Crystal record: Cu2IrHg (P4/mmm)

This crystal was derived from Fe2IrZn (P4/mmm) by replacing Fe by Cu, then replacing Zn by Hg.

How was it computed?
We optimised the atoms and lattice with plane-wave r2SCAN in our DFT code, keeping the symmetry. For comparison we relaxed it with the hybrid HSE06 (our DFT code) and PBEsol (our DFT code).

Computing times, on virtual CPUs of a shared Intel Xeon server
Method | k-points | One run
r2SCAN (our DFT code) | 11×11×11 | 1.9 min on 1 CPU
r2SCAN (GPAW) | 11×11×11 | not given
PBEsol (our DFT code) | 11×11×11 | 82 s on 1 CPU
MS-B86bl (VASP) | 11×11×11 | not given
r2SCAN+SOC (our DFT code) | 11×11×11 | 3.1 min on 1 CPU
HSE03 (our DFT code) | 9×9×9 | 63 s on 6 CPUs
HSE06 (our DFT code) | 9×9×9 | 75 s on 6 CPUs
One run is the wall time to compute the 4-atom cell from scratch, at fixed geometry with those k-points, plus any analysis of its bands, orbitals and charges, which differs between methods.

HSE06 tends to make a metal's bands too wide and its moments too large, so a GGA is often nearer to measurement. The density of states is a broadened average over interpolated bands, and can be 20% or more from the value at the Fermi level itself.

Where are the atoms?
data_Cu2IrHg
_symmetry_space_group_name_H-M 'P4/mmm'
_symmetry_Int_Tables_number 123
_cell_length_a 3.948
_cell_length_b 3.948
_cell_length_c 3.659
_cell_angle_alpha 90
_cell_angle_beta 90
_cell_angle_gamma 90
loop_
_atom_site_label
_atom_site_fract_x
_atom_site_fract_y
_atom_site_fract_z
Cu1 0 0.5 0.5
Hg1 0.5 0.5 0
Ir1 0 0 0

What does the calculation predict?
Property | Method and value
Formation energy (eV/atom) | r2SCAN gives 0.218, HSE06 gives 0.175, PBEsol gives 0.200
Volume per atom (Å³) | r2SCAN gives 14.26, HSE06 gives 14.43, PBEsol gives 14.02
Bulk modulus (GPa) | PBEsol gives 190
Density of states at E_F (states/eV per atom) | r2SCAN gives 0.54, HSE06 gives 0.42, PBEsol gives 0.56
Shear modulus (GPa) | PBEsol gives 64
Debye temperature from elasticity (K) | PBEsol gives 283

It has no band gap in r2SCAN, and the states at the Fermi level are mainly Ir d and Cu d. It has none in HSE03 or HSE06 either.

What is known of its stability?
At 0 K, r2SCAN finds no imaginary vibration at the zone centre, though the machine-learned potential PET-OMAD-S finds it unstable, with imaginary vibration in a supercell of 32 atoms (down to 27i cm⁻¹). In r2SCAN it is unstable against its elements.